Relaxed structures: TiIrSi2

Films of TiIrSi2 with (010) faces were cut to different thicknesses. Each has the bulk's composition, and bare surfaces. Indices refer to the conventional cell of the ordered crystal (Pmc21). The in-plane lattice was held at the bulk's, and all atoms relaxed.

The (010) surface of TiIrSi2 (Pmc21), 4.6 Å film, relaxed in PBEsol (GPAW):
8
Lattice="6.2857 0 0 0 3.8251 0 0 0 16.8618" pbc="T T F"
Si 0.926 1.913 6.479
Ir 2.014 0 7.305
Si 5.808 0 7.304
Ti 3.823 1.913 7.641
Ti 0.68 1.913 9.22
Si 2.665 0 9.557
Ir 5.157 0 9.556
Si 4.069 1.913 10.383

The (010) surface of TiIrSi2 (Pmc21), 13.9 Å film, relaxed in PBEsol (GPAW):
24
Lattice="6.2857 0 0 0 3.8251 0 0 0 26.1451" pbc="T T F"
Si 0.351 1.913 6.352
Ir 1.797 0 7.049
Si 5.851 0 7.716
Ti 4.258 1.913 7.809
Ti 1.158 1.913 8.884
Si 2.967 0 9.036
Ir 5.226 0 10.055
Si 3.5 1.913 10.332
Si 0.303 1.913 11.153
Ir 1.986 0 11.359
Si 6.022 0 12.545
Ti 4.294 1.913 12.579
Si 2.879 0 13.6
Ti 1.151 1.913 13.566
Ir 5.129 0 14.786
Si 3.446 1.913 14.992
Si 0.357 1.913 15.813
Ir 2.083 0 16.09
Si 6.11 0 17.109
Ti 4.301 1.913 17.261
Ti 1.115 1.913 18.336
Si 2.708 0 18.429
Ir 4.94 0 19.096
Si 3.494 1.913 19.793
